Computed properties of Hf2Au8Zn (Immm)

The starting structure is a calculated one from the Alexandria database (agm003531210).

How was it computed?
The geometry is from r2SCAN (our DFT code, 500 eV cutoff) under symmetry constraints. Single-point runs followed with the hybrid HSE06 (our DFT code). Values from PBEsol (our DFT code) and the machine-learned potential PET-OMat-S follow a separate relaxation.

Computing times, on virtual CPUs of a shared AMD EPYC server
Method | k-points | One run
r2SCAN (our DFT code) | 6×6×6 | 2.3 min on 1 CPU
r2SCAN (VASP) | 6×6×6 | not given
PBEsol (our DFT code) | 6×6×6 | 93 s on 1 CPU
r2SCAN+SOC (our DFT code) | 6×6×6 | 1.7 min on 4 CPUs
HSE06 (our DFT code) | 6×6×6 | 72 s on 12 CPUs
PET-OMat-S | n/a | under 1 s on 1 CPU
One run is the wall time to compute the 11-atom cell from scratch, at fixed geometry with those k-points, plus any analysis of its bands, orbitals and charges, which differs between methods.

HSE06 tends to make a metal's bands too wide and its moments too large, so a GGA is often nearer to measurement. The density of states is a broadened average over interpolated bands, and can be 20% or more from the value at the Fermi level itself.

Where are the atoms?
The crystal is orthorhombic (Immm). Its primitive cell in POSCAR format:
Hf2Au8Zn
1.0
-4.721 0 0
0 -6.5967 0
-2.3605 -3.2984 6.3663
Zn Hf Au
1 2 8
Direct
0.5 0.5 0
0.7995 0.7995 0.4011
0.2005 0.2005 0.5989
0 0.7856 0
0 0.2144 0
0.1682 0.6682 0.6637
0.8318 0.3318 0.3363
0.6334 0.3474 0.7332
0.3666 0.6526 0.2668
0.6334 0.9194 0.7332
0.3666 0.0806 0.2668

What does the calculation predict?
Property | r2SCAN | HSE06 | PBEsol | PET-OMat-S
Formation energy (eV/atom) | −0.370 | n/a | −0.371 | −0.368
Volume per atom (Å³) | 18.02 | n/a | 17.61 | 18.44
Bulk modulus (GPa) | n/a | n/a | 161 | 130
Density of states within 0.4 eV of E_F (states/eV per atom) | 0.30 | 0.25 | 0.31 | n/a
Shear modulus (GPa) | n/a | n/a | 37 | 27
Debye temperature from elasticity (K) | n/a | n/a | 190 | 164

It has no band gap in r2SCAN. It has none in HSE06 either.

What is known of its stability?
At 0 K, PBEsol finds it unstable, with imaginary vibration at the zone centre (down to 35i cm⁻¹).